Relaxed structures: Rh2In2Sn

In Rh2In2Sn, one Sn atom in 6 was replaced by Si or Ge. All runs used one cell of 30 atoms, in which the atoms and the lattice relaxed.

Rh2In2Sn (P4/mbm), relaxed in BEEF-vdW (VASP):
{"group": "P4/mbm", "cell": {"a": 7.248, "c": 3.719}, "sites": [["In", "4h", 0.1491, 0.3509, 0.5], ["Rh", "4g", 0.151, 0.651, 0], ["Sn", "2a", 0, 0, 0]]}

Rh2In2Sn (P4/mbm), relaxed in r2SCAN+D3(BJ)-ATM (our DFT code):
{"group": "P4/mbm", "cell": {"a": 7.032, "c": 3.734}, "sites": [["In", "4h", 0.149, 0.351, 0.5], ["Rh", "4g", 0.1518, 0.6518, 0], ["Sn", "2a", 0, 0, 0]]}

Rh2In2Sn (P4/mbm), relaxed in HSE06 (our DFT code):
{"group": "P4/mbm", "cell": {"a": 7.039, "c": 3.733}, "sites": [["In", "4h", 0.1477, 0.3523, 0.5], ["Rh", "4g", 0.1544, 0.6544, 0], ["Sn", "2a", 0, 0, 0]]}

Rh2In2Sn (P4/mbm), relaxed in HSE12s (our DFT code):
{"group": "P4/mbm", "cell": {"a": 7.021, "c": 3.73}, "sites": [["In", "4h", 0.1474, 0.3526, 0.5], ["Rh", "4g", 0.1552, 0.6552, 0], ["Sn", "2a", 0, 0, 0]]}

Si substituting for Sn in Rh2In2Sn (P4/mbm), 1 in 6, relaxed in r2SCAN (our DFT code):
{"group": "P4/m", "cell": {"a": 6.884, "c": 11.735}, "sites": [["In", "4k", 0.1536, 0.3511, 0.5], ["In", "8l", 0.1512, 0.3483, 0.1668], ["Rh", "4j", 0.1299, 0.6827, 0], ["Rh", "8l", 0.1513, 0.6503, 0.3334], ["Si", "1a", 0, 0, 0], ["Sn", "1c", 0.5, 0.5, 0], ["Sn", "2g", 0, 0, 0.3379], ["Sn", "2h", 0.5, 0.5, 0.3286]]}

Si substituting for Sn in Rh2In2Sn (P4/mbm), 1 in 6, relaxed in PBEsol (our DFT code):
{"group": "P4/m", "cell": {"a": 6.875, "c": 11.536}, "sites": [["In", "4k", 0.1535, 0.3498, 0.5], ["In", "8l", 0.1522, 0.3485, 0.1667], ["Rh", "4j", 0.1296, 0.6788, 0], ["Rh", "8l", 0.1496, 0.6487, 0.3334], ["Si", "1a", 0, 0, 0], ["Sn", "1c", 0.5, 0.5, 0], ["Sn", "2g", 0, 0, 0.3364], ["Sn", "2h", 0.5, 0.5, 0.3298]]}

Si substituting for Sn in Rh2In2Sn (P4/mbm), 1 in 6, relaxed in BEEF-vdW (VASP):
{"group": "P4/m", "cell": {"a": 7.035, "c": 11.795}, "sites": [["In", "4k", 0.155, 0.3516, 0.5], ["In", "8l", 0.1522, 0.3478, 0.1671], ["Rh", "4j", 0.1249, 0.685, 0], ["Rh", "8l", 0.1506, 0.6494, 0.3337], ["Si", "1a", 0, 0, 0], ["Sn", "1c", 0.5, 0.5, 0], ["Sn", "2g", 0, 0, 0.3398], ["Sn", "2h", 0.5, 0.5, 0.3272]]}

Si substituting for Sn in Rh2In2Sn (P4/mbm), 1 in 6, relaxed in r2SCAN+D3(BJ)-ATM (our DFT code):
{"group": "P4/m", "cell": {"a": 6.866, "c": 11.669}, "sites": [["In", "4k", 0.1535, 0.3507, 0.5], ["In", "8l", 0.1517, 0.3488, 0.1667], ["Rh", "4j", 0.1303, 0.6817, 0], ["Rh", "8l", 0.151, 0.6501, 0.3334], ["Si", "1a", 0, 0, 0], ["Sn", "1c", 0.5, 0.5, 0], ["Sn", "2g", 0, 0, 0.3373], ["Sn", "2h", 0.5, 0.5, 0.329]]}

Si substituting for Sn in Rh2In2Sn (P4/mbm), 1 in 6, relaxed in HSE06 (our DFT code):
{"group": "P4/m", "cell": {"a": 6.884, "c": 11.623}, "sites": [["In", "4k", 0.1517, 0.3513, 0.5], ["In", "8l", 0.1503, 0.3495, 0.1671], ["Rh", "4j", 0.1318, 0.6841, 0], ["Rh", "8l", 0.1532, 0.6521, 0.3335], ["Si", "1a", 0, 0, 0], ["Sn", "1c", 0.5, 0.5, 0], ["Sn", "2g", 0, 0, 0.3366], ["Sn", "2h", 0.5, 0.5, 0.3305]]}

Si substituting for Sn in Rh2In2Sn (P4/mbm), 1 in 6, relaxed in HSE12s (our DFT code):
{"group": "P4/m", "cell": {"a": 6.874, "c": 11.583}, "sites": [["In", "4k", 0.1519, 0.352, 0.5], ["In", "8l", 0.1495, 0.3495, 0.1672], ["Rh", "4j", 0.1332, 0.6851, 0], ["Rh", "8l", 0.1539, 0.6528, 0.3335], ["Si", "1a", 0, 0, 0], ["Sn", "1c", 0.5, 0.5, 0], ["Sn", "2g", 0, 0, 0.3374], ["Sn", "2h", 0.5, 0.5, 0.3297]]}

Ge substituting for Sn in Rh2In2Sn (P4/mbm), 1 in 6, relaxed in r2SCAN (our DFT code):
{"group": "P4/m", "cell": {"a": 6.933, "c": 11.575}, "sites": [["Ge", "1a", 0, 0, 0], ["In", "4k", 0.1517, 0.351, 0.5], ["In", "8l", 0.1498, 0.3498, 0.1663], ["Rh", "4j", 0.1408, 0.6704, 0], ["Rh", "8l", 0.1518, 0.6512, 0.333], ["Sn", "1c", 0.5, 0.5, 0], ["Sn", "2g", 0, 0, 0.3357], ["Sn", "2h", 0.5, 0.5, 0.33]]}

Ge substituting for Sn in Rh2In2Sn (P4/mbm), 1 in 6, relaxed in PBEsol (our DFT code):
{"group": "P4/m", "cell": {"a": 6.937, "c": 11.335}, "sites": [["Ge", "1a", 0, 0, 0], ["In", "4k", 0.1518, 0.3499, 0.5], ["In", "8l", 0.1507, 0.3496, 0.1662], ["Rh", "4j", 0.1395, 0.6667, 0], ["Rh", "8l", 0.1499, 0.6494, 0.333], ["Sn", "1c", 0.5, 0.5, 0], ["Sn", "2g", 0, 0, 0.3345], ["Sn", "2h", 0.5, 0.5, 0.3309]]}

Ge substituting for Sn in Rh2In2Sn (P4/mbm), 1 in 6, relaxed in BEEF-vdW (VASP):
{"group": "P4/m", "cell": {"a": 7.101, "c": 11.566}, "sites": [["Ge", "1a", 0, 0, 0], ["In", "4k", 0.1522, 0.3509, 0.5], ["In", "8l", 0.1504, 0.3497, 0.1664], ["Rh", "4j", 0.1391, 0.6694, 0], ["Rh", "8l", 0.151, 0.6503, 0.3331], ["Sn", "1c", 0.5, 0.5, 0], ["Sn", "2g", 0, 0, 0.3361], ["Sn", "2h", 0.5, 0.5, 0.3299]]}

Ge substituting for Sn in Rh2In2Sn (P4/mbm), 1 in 6, relaxed in r2SCAN+D3(BJ)-ATM (our DFT code):
{"group": "P4/m", "cell": {"a": 6.919, "c": 11.502}, "sites": [["Ge", "1a", 0, 0, 0], ["In", "4k", 0.1517, 0.3507, 0.5], ["In", "8l", 0.1501, 0.3499, 0.1662], ["Rh", "4j", 0.1407, 0.6697, 0], ["Rh", "8l", 0.1515, 0.651, 0.333], ["Sn", "1c", 0.5, 0.5, 0], ["Sn", "2g", 0, 0, 0.3353], ["Sn", "2h", 0.5, 0.5, 0.3303]]}

Ge substituting for Sn in Rh2In2Sn (P4/mbm), 1 in 6, relaxed in HSE06 (our DFT code):
{"group": "P4/m", "cell": {"a": 6.943, "c": 11.431}, "sites": [["Ge", "1a", 0, 0, 0], ["In", "4k", 0.1499, 0.3518, 0.5], ["In", "8l", 0.1483, 0.351, 0.1664], ["Rh", "4j", 0.1441, 0.6715, 0], ["Rh", "8l", 0.154, 0.6533, 0.3331], ["Sn", "1c", 0.5, 0.5, 0], ["Sn", "2g", 0, 0, 0.3345], ["Sn", "2h", 0.5, 0.5, 0.3312]]}

Ge substituting for Sn in Rh2In2Sn (P4/mbm), 1 in 6, relaxed in HSE12s (our DFT code):
{"group": "P4/m", "cell": {"a": 6.931, "c": 11.397}, "sites": [["Ge", "1a", 0, 0, 0], ["In", "4k", 0.1497, 0.3521, 0.5], ["In", "8l", 0.148, 0.3513, 0.1664], ["Rh", "4j", 0.1448, 0.6724, 0], ["Rh", "8l", 0.1546, 0.6541, 0.333], ["Sn", "1c", 0.5, 0.5, 0], ["Sn", "2g", 0, 0, 0.3346], ["Sn", "2h", 0.5, 0.5, 0.3311]]}
